Relaxed structures: ZnSc2PbO6

In ZnSc2PbO6, every Sc atom was replaced by Al or Ga. Each began in the structure of ZnSc2PbO6, and the atoms and the lattice relaxed within its symmetry.

ZnAl2PbO6 (P-6m2), held on the lattice of ZnSc2PbO6, relaxed in PBE:
{"group": "P-6m2", "cell": {"a": 3.619, "c": 11.43}, "sites": [["Al", "2g", 0, 0, 0.29], ["O", "1a", 0, 0, 0], ["O", "1b", 0, 0, 0.5], ["O", "2h", "1/3", "2/3", 0.1896], ["O", "2i", "2/3", "1/3", 0.3255], ["Pb", "1c", "1/3", "2/3", 0], ["Zn", "1f", "2/3", "1/3", 0.5]]}
